Relaxed structures: Hg4SnGeSe8

One point defect at a time was put into Hg4SnGeSe8: Ge-on-Se antisite (site 1 of 4); Hg-on-Se antisite (site 2 of 4); Hg vacancy (site 3 of 3). The perfect cell has 28 atoms. Its lattice was held, and the atoms relaxed.

A neutral Ge-on-Se antisite (site 1 of 4) in Hg4SnGeSe8 (C2), 28-atom cell, relaxed in PBE:
28
Lattice="-5.8725 -5.8663 0 2.9388 -8.802 -5.9239 2.9388 -8.802 5.9239" pbc="T T T"
Hg -1.001 -12.586 -5.545
Se 1.582 -7.527 -4.544
Se -1.468 -15.885 -4.35
Hg 2.856 -11.81 -2.968
Sn 0.032 -8.904 -2.987
Ge 0.002 -14.7 -2.835
Hg -3.002 -11.697 -2.822
Se -1.187 -18.905 -1.412
Se -1.182 -13.173 -1.379
Se -1.095 -7.219 -1.399
Se 1.203 -4.237 -1.408
Se 1.261 -16.113 -1.329
Se 1.203 -10.47 -1.314
Hg 2.931 -8.857 0.02
Hg 2.98 -14.48 0.08
Hg -2.821 -8.711 0.052
Se 1.258 -6.994 1.094
Se -1.204 -16.442 1.218
Se 1.337 -18.913 1.335
Se -1.326 -10.512 1.424
Se -1.56 -4.736 1.495
Se 1.558 -12.675 1.572
Hg -0.058 -8.594 2.825
Hg 0.181 -14.654 2.896
Sn -3.051 -11.831 2.9
Ge 3.224 -11.488 2.892
Ge -1.871 -13.832 4.21
Se 2.224 -9.703 4.351

A neutral Hg-on-Se antisite (site 2 of 4) in Hg4SnGeSe8 (C2), 28-atom cell, relaxed in PBE:
28
Lattice="-5.8725 -5.8663 0 2.9388 -8.802 -5.9239 2.9388 -8.802 5.9239" pbc="T T T"
Hg -0.03 -11.799 -5.862
Se -1.719 -15.772 -4.55
Se 1.724 -7.621 -4.529
Hg 2.789 -11.752 -3.129
Sn -0.016 -8.762 -2.95
Ge -0.074 -14.891 -2.854
Hg -2.839 -11.673 -2.867
Se 1.179 -4.41 -1.466
Se -1.23 -18.804 -1.431
Se -1.194 -13.161 -1.415
Se 1.151 -10.413 -1.352
Se -1.226 -7.127 -1.352
Hg 1.612 -16.553 -1.112
Hg 2.899 -8.772 -0.123
Hg -3.08 -8.604 -0.008
Hg 3.288 -14.459 0.345
Se -1.461 -10.464 1.238
Se 1.335 -18.764 1.308
Se 1.258 -7.046 1.312
Se -1.473 -16.379 1.433
Se 1.444 -12.873 1.424
Se -1.581 -4.763 1.466
Hg 0.286 -9.093 2.686
Sn -2.987 -11.698 2.936
Hg -0.033 -14.645 2.959
Ge 2.973 -11.741 2.952
Se -1.777 -13.305 4.54
Se 1.792 -10.306 4.478

A neutral Hg vacancy (site 3 of 3) in Hg4SnGeSe8 (C2), 28-atom cell, relaxed in PBE:
27
Lattice="-5.8725 -5.8663 0 2.9388 -8.802 -5.9239 2.9388 -8.802 5.9239" pbc="T T T"
Hg 0.153 -11.616 -5.724
Se 1.589 -7.571 -4.492
Se -1.571 -15.795 -4.428
Ge -0.092 -14.613 -2.945
Hg 2.988 -11.768 -2.9
Sn -0.067 -8.817 -2.907
Hg -3.071 -11.644 -2.813
Se 1.043 -16.193 -1.47
Se -1.095 -19.088 -1.371
Se -1.285 -13.199 -1.392
Se 1.196 -10.49 -1.388
Se -1.136 -7.116 -1.381
Se 1.053 -4.326 -1.289
Hg 3.133 -15.069 -0.412
Hg -3.02 -8.491 -0.243
Hg 2.975 -9.005 0.101
Se -1.374 -10.29 1.161
Se 1.435 -7.101 1.294
Se 1.275 -18.856 1.354
Se -1.768 -16.885 1.395
Se -1.437 -4.748 1.489
Se 0.88 -12.937 2.181
Sn -2.726 -11.725 2.784
Hg 0.007 -8.804 2.877
Ge 2.704 -11.652 3.167
Se -0.761 -13.269 3.857
Se 1.772 -9.975 4.625
